Relaxed structures: GaP

In GaP, every P atom was replaced by N or Sb. Each began in the structure of GaP, and the atoms and the lattice relaxed within its symmetry.

GaP (F-43m), relaxed in rSCAN (GPAW):
{"group": "F-43m", "cell": {"a": 5.478}, "sites": [["Ga", "4a", 0, 0, 0], ["P", "4c", 0.25, 0.25, 0.25]]}

GaN (F-43m), relaxed in rSCAN (GPAW):
{"group": "F-43m", "cell": {"a": 4.539}, "sites": [["Ga", "4a", 0, 0, 0], ["N", "4c", 0.25, 0.25, 0.25]]}
